Relaxed structures: Dy2CuAu

Shear strain was applied to Dy2CuAu between [110] and [001]. The strain is the decrease of the right angle between them, in hundredths of a radian. Only the atoms relaxed in the strained cells.

Dy2CuAu (Fm-3m), spin-polarized, relaxed in PBEsol+D3(BJ)+U (VASP):
{"group": "Fm-3m", "cell": {"a": 6.877}, "sites": [["Au", "4b", 0, 0, 0.5], ["Cu", "4a", 0, 0, 0], ["Dy", "8c", 0.25, 0.25, 0.25]]}

Dy2CuAu (Fm-3m), spin-polarized, relaxed in optPBE-vdW (VASP):
{"group": "Fm-3m", "cell": {"a": 7.162}, "sites": [["Au", "4b", 0, 0, 0.5], ["Cu", "4a", 0, 0, 0], ["Dy", "8c", 0.25, 0.25, 0.25]]}

Dy2CuAu (Fm-3m), spin-polarized, relaxed in MS1 (VASP):
{"group": "Fm-3m", "cell": {"a": 7.048}, "sites": [["Au", "4b", 0, 0, 0.5], ["Cu", "4a", 0, 0, 0], ["Dy", "8c", 0.25, 0.25, 0.25]]}

Dy2CuAu (Fm-3m), +1.5% shear strain between [110] and [001], spin-polarized, relaxed in PBEsol (our DFT code):
{"group": "C2/m", "cell": {"a": 8.504, "b": 4.945, "c": 4.945, "beta": 124.69}, "sites": [["Au", "2d", 0, 0.5, 0.5], ["Cu", "2a", 0, 0, 0], ["Dy", "4i", 0.25, 0.5, 0.2494]]}

Dy2CuAu (Fm-3m), +1.5% shear strain between [110] and [001], spin-polarized, relaxed in HSE06 (our DFT code):
{"group": "C2/m", "cell": {"a": 8.632, "b": 5.019, "c": 5.02, "beta": 124.69}, "sites": [["Au", "2d", 0, 0.5, 0.5], ["Cu", "2a", 0, 0, 0], ["Dy", "4i", 0.25, 0, 0.7503]]}

Dy2CuAu (Fm-3m), +3% shear strain between [110] and [001], spin-polarized, relaxed in PBEsol (our DFT code):
{"group": "C2/m", "cell": {"a": 8.443, "b": 4.945, "c": 4.945, "beta": 124.11}, "sites": [["Au", "2d", 0, 0.5, 0.5], ["Cu", "2a", 0, 0, 0], ["Dy", "4i", 0.25, 0.5, 0.2488]]}

Dy2CuAu (Fm-3m), +3% shear strain between [110] and [001], spin-polarized, relaxed in optPBE-vdW (VASP):
{"group": "C2/m", "cell": {"a": 8.647, "b": 5.064, "c": 5.065, "beta": 124.11}, "sites": [["Au", "2d", 0, 0.5, 0.5], ["Cu", "2a", 0, 0, 0], ["Dy", "4i", 0.25, 0, 0.7511]]}

Dy2CuAu (Fm-3m), +3% shear strain between [110] and [001], spin-polarized, relaxed in r2SCAN (VASP):
{"group": "C2/m", "cell": {"a": 8.54, "b": 5.001, "c": 5.002, "beta": 124.11}, "sites": [["Au", "2d", 0, 0.5, 0.5], ["Cu", "2a", 0, 0, 0], ["Dy", "4i", 0.25, 0, 0.751]]}

Dy2CuAu (Fm-3m), +3% shear strain between [110] and [001], spin-polarized, relaxed in HSE06 (our DFT code):
{"group": "C2/m", "cell": {"a": 8.571, "b": 5.019, "c": 5.02, "beta": 124.11}, "sites": [["Au", "2d", 0, 0.5, 0.5], ["Cu", "2a", 0, 0, 0], ["Dy", "4i", 0.25, 0, 0.7507]]}

Dy2CuAu (Fm-3m), +4.5% shear strain between [110] and [001], spin-polarized, relaxed in PBEsol (our DFT code):
{"group": "C2/m", "cell": {"a": 8.383, "b": 4.945, "c": 4.946, "beta": 123.54}, "sites": [["Au", "2d", 0, 0.5, 0.5], ["Cu", "2a", 0, 0, 0], ["Dy", "4i", 0.25, 0, 0.7518]]}

Dy2CuAu (Fm-3m), +4.5% shear strain between [110] and [001], spin-polarized, relaxed in optPBE-vdW (VASP):
{"group": "C2/m", "cell": {"a": 8.585, "b": 5.064, "c": 5.065, "beta": 123.54}, "sites": [["Au", "2d", 0, 0.5, 0.5], ["Cu", "2a", 0, 0, 0], ["Dy", "4i", 0.2499, 0, 0.7516]]}
